Crystal record: BaHfRuAs2 (I-4m2)

This crystal was built from BaTaRuAs2 (I-4m2) by replacing Ta by Hf.

How was it computed?
Our DFT code relaxed the cell in r2SCAN, with our DFT code's soft PAW datasets, plane waves to 500 eV, Gaussian smearing of 0.1 eV. A copy was also relaxed with PBEsol (our DFT code).

Computing times, on virtual CPUs of a shared AMD EPYC server
Method | k-points | One run
r2SCAN (our DFT code) | 10×10×10 | 2 min on 1 CPU
PBEsol (our DFT code) | 10×10×10 | 64 s on 1 CPU
SCAN (VASP) | 10×10×10 | not given
mBEEF (VASP) | 10×10×10 | not given
HSE06 (our DFT code) | 8×8×8 | 67 s on 8 CPUs
PBEsol+DMFT (w2dynamics) | 10×10×10 | not given
One run is the wall time to compute the 5-atom cell from scratch, at fixed geometry with those k-points, plus any analysis of its bands, orbitals and charges, which differs between methods. DMFT's k-points and times are for primitive cells, which can have fewer atoms, and one run covers its bands and all the iterations of its loop.

The plasma energy is the unscreened one, from the bands' slopes on the Fermi surface, which was sampled on a fine grid of its own, and not on the k-mesh. It is not the plasmon's energy, which is shifted by transitions between bands. Among metals that have been measured, Drude fits to optical data mostly come within 10% of such values for simple and noble metals. They are up to about 40% lower for transition metals and their compounds, and lower still for strongly correlated ones. The mean over directions is a root mean square, and can be far from the value in any one direction: here the values in the basal plane and along c differ by a factor of up to 2.5. Spin-orbit coupling can matter with Hf: in tests on metals with 5d elements, it lowered the plasma energy by 5% typically and 17% at most. The product ρλ of resistivity and mean free path follows from the Fermi surface alone, which was sampled on a fine grid of its own, and not on the k-mesh. It assumes one mean free path λ for all electrons, and gives neither ρ nor λ by itself. The smaller it is, the less resistivity a thin film's or wire's surfaces add. As a guide to real films it is rough: among metals that have been measured, fits to resistivity against thickness match it for some, and are larger for most, at times tenfold. The mean over directions is a harmonic one, and can be far from the value in any one direction: here the values in the basal plane and along c differ by a factor of up to 5.7. Spin-orbit coupling can matter with Hf: in tests on W and Pt, it raised ρλ by 10 to 25%.

Where are the atoms?
The crystal is tetragonal (I-4m2). Its primitive cell in extended XYZ format, in Å:
5
Lattice="-4.0302 0 0 0 4.0302 0 2.0151 -2.0151 -7.1493" pbc="T T T"
As -2.015 2.015 -1.891
As 0 0 -5.258
Ru -2.015 0 -3.575
Ba 0 0 0
Hf 0 2.015 -3.575

What does the calculation predict?
Property | Method and value
Formation energy (eV/atom) | r2SCAN gives −0.988, PBEsol gives −0.849
Volume per atom (Å³) | r2SCAN gives 23.22, PBEsol gives 22.37
Drude plasma energy (mean over directions), in eV | r2SCAN gives 3.43, PBEsol gives 3.40
Resistivity times mean free path, ρλ (mean over directions), in 10⁻¹⁶ Ω m² | r2SCAN gives 20.5, PBEsol gives 19.6

It has no band gap in r2SCAN. It has none in HSE06 either. Dynamical mean-field theory (PBEsol+DMFT in w2dynamics; U = 4.7 eV and J = 0.62 eV on Ru d; a static U of 2 eV on As p) describes the paramagnet at 600 K. Such results depend on U and J, and some true Mott insulators stay metals. The paramagnet is a Fermi liquid. It has a mass enhancement of 1.2 and no large unscreened d moment.

What is known of its stability?
At 0 K, the machine-learned potential SevenNet-0 finds it unstable, with imaginary vibration in a supercell of 20 atoms (down to 33i cm⁻¹).